Relaxed structures: GaBN2

In GaBN2, every B atom was replaced by P or In. Each began in the structure of GaBN2, and the atoms and the lattice relaxed within its symmetry.

GaPN2 (P-62m), unstable to distortion according to a learned potential, relaxed in rev-vdW-DF2 (VASP):
{"group": "P-62m", "cell": {"a": 5.533, "c": 5.47}, "sites": [["Ga", "1b", 0, 0, 0.5], ["Ga", "2c", "1/3", "2/3", 0], ["N", "3f", 0, 0.7085, 0], ["N", "3g", 0, 0.4396, 0.5], ["P", "1a", 0, 0, 0], ["P", "2d", "1/3", "2/3", 0.5]]}

GaInN2 (P-62m), unstable to distortion according to a learned potential, relaxed in r2SCAN+rVV10 (VASP):
{"group": "P-62m", "cell": {"a": 5.839, "c": 6.874}, "sites": [["Ga", "1b", 0, 0, 0.5], ["Ga", "2c", "1/3", "2/3", 0], ["In", "1a", 0, 0, 0], ["In", "2d", "1/3", "2/3", 0.5], ["N", "3f", 0, 0.6409, 0], ["N", "3g", 0, 0.3099, 0.5]]}

GaInN2 (P-62m), unstable to distortion according to a learned potential, relaxed in rev-vdW-DF2 (VASP):
{"group": "P-62m", "cell": {"a": 5.873, "c": 7.022}, "sites": [["Ga", "1b", 0, 0, 0.5], ["Ga", "2c", "1/3", "2/3", 0], ["In", "1a", 0, 0, 0], ["In", "2d", "1/3", "2/3", 0.5], ["N", "3f", 0, 0.641, 0], ["N", "3g", 0, 0.3099, 0.5]]}
